Relaxed structures: InAl3As4

In InAl3As4, one Al atom in 12 (site 2 of 2) was replaced by Si, Ge or Cd. All runs used one cell of 32 atoms, in which the atoms and the lattice relaxed.

Si substituting for Al (site 2 of 2) in InAl3As4 (I4/mmm), 1 in 12, relaxed in PBEsol (GPAW):
{"group": "I4/mmm", "cell": {"a": 7.592, "c": 21.448}, "sites": [["Al", "2b", 0, 0, 0.5], ["Al", "4d", 0, 0.5, 0.25], ["Al", "16m", 0.25, 0.25, 0.1248], ["As", "4e", 0, 0, 0.1172], ["As", "4e", 0, 0, 0.3818], ["As", "8f", 0.25, 0.25, 0.25], ["As", "8g", 0, 0.5, 0.1313], ["As", "8h", 0.2439, 0.2439, 0], ["In", "4c", 0, 0.5, 0], ["In", "4e", 0, 0, 0.2502], ["Si", "2a", 0, 0, 0]]}

Ge substituting for Al (site 2 of 2) in InAl3As4 (I4/mmm), 1 in 12, relaxed in PBEsol (GPAW):
{"group": "I4/mmm", "cell": {"a": 7.605, "c": 21.493}, "sites": [["Al", "2b", 0, 0, 0.5], ["Al", "4d", 0, 0.5, 0.25], ["Al", "16m", 0.2499, 0.2499, 0.1249], ["As", "4e", 0, 0, 0.1211], ["As", "4e", 0, 0, 0.3804], ["As", "8f", 0.25, 0.25, 0.25], ["As", "8g", 0, 0.5, 0.1316], ["As", "8h", 0.2472, 0.2472, 0.5], ["Ge", "2a", 0, 0, 0], ["In", "4c", 0, 0.5, 0], ["In", "4e", 0, 0, 0.2511]]}

Cd substituting for Al (site 2 of 2) in InAl3As4 (I4/mmm), 1 in 12, relaxed in PBEsol (GPAW):
32
Lattice="5.3877 5.4011 0.0001 -5.3893 5.4028 0 5.3886 -0.0008 10.7473" pbc="T T T"
In 0.002 5.28 0.041
As 2.696 5.405 -0.001
As -0.008 7.993 0
As 2.679 2.776 2.545
As 2.684 8.179 2.544
Al -0.013 2.694 2.687
As 5.384 5.406 2.72
Al -2.702 5.482 2.684
Al 2.691 5.481 2.683
Al -0.014 8.102 2.686
As -0.006 5.408 2.778
As -0.011 2.746 5.371
In 2.687 2.732 5.371
Al 0.001 5.318 5.373
Cd 5.387 5.33 5.372
As -2.584 5.431 5.373
As 2.583 5.43 5.371
As -0.012 7.913 5.372
In 2.677 8.135 5.37
As -0.006 5.41 7.967
As 5.385 5.404 8.024
Al 5.378 2.698 8.056
Al 2.694 5.48 8.057
Al 8.076 5.475 8.058
Al 5.375 8.089 8.055
As 2.675 2.779 8.197
As 2.686 8.178 8.197
As 5.377 2.591 10.742
As 2.697 5.411 10.743
Al 2.688 8.079 10.744
Al 8.075 8.074 10.744
In 5.392 10.681 10.703
